Cd4AlVO8 (P2/m)

Cd4AlVO8 was built from Zn4AlVO8 (P2/m; itself made from Cd2SnO4 by substitution) by replacing Zn by Cd.

Method
GPAW relaxed the cell in PBE, with GPAW's PBE PAW data sets, plane waves to 800 eV, Gaussian smearing of 0.1 eV. That geometry also served for the hybrid HSE06 (VASP). A copy was also relaxed with the machine-learned potential SevenNet-l3i5.

Computing times, on virtual CPUs of a shared server
Method | k-points | One run
PBE (GPAW) | 6×10×3 | 5.2 min on 8 CPUs
HSE06 (VASP) | 3×6×2 | not given
SevenNet-l3i5 | n/a | 1.2 s on 1 CPU
One run is the wall time to compute the 14-atom cell from scratch, at fixed geometry with those k-points, plus any analysis of its bands, orbitals and charges, which differs between methods.

An atom moved by 1.0 Å as the cell relaxed, so its bonds may not be those that it was built with. A machine-learned potential finds that this structure, once disturbed, distorts and gains at least 28 meV per atom.

Structure
The crystal is monoclinic (P2/m). Its primitive cell in POSCAR format:
Cd4AlVO8
1.0
-0.1528 0 -5.5111
0 -3.0321 0
-10.0223 0 0.4604
O Al V Cd
8 1 1 4
Direct
0.1464 0 0.833
0.8536 0 0.167
0.6533 0 0.6768
0.3467 0 0.3232
0.2912 0.5 0.5515
0.7088 0.5 0.4485
0.2071 0.5 0.0523
0.7929 0.5 0.9477
0.5 0 0.5
0 0 0
0.0464 0.5 0.3413
0.9536 0.5 0.6587
0.456 0.5 0.803
0.544 0.5 0.197

Properties
Property | Method and value
Band gap (eV) | PBE gives 0.43, HSE06 gives 1.47
Formation energy (eV/atom) | PBE gives −1.571
Volume per atom (Å³) | PBE gives 11.98, SevenNet-l3i5 gives 12.03
Bulk modulus (GPa) | SevenNet-l3i5 gives 132
Harmonic-mean electron mass (m_e) | PBE gives 0.556
Harmonic-mean hole mass (m_e) | PBE gives 0.72

In PBE the gap is direct; the valence edge is mainly O p; the conduction edge is mainly V d. mBJ in the program VASP has no result, as it failed a test of convergence.

Stability
At 0 K, SevenNet-l3i5 finds it unstable, with imaginary vibration at the zone centre (down to 195i cm⁻¹).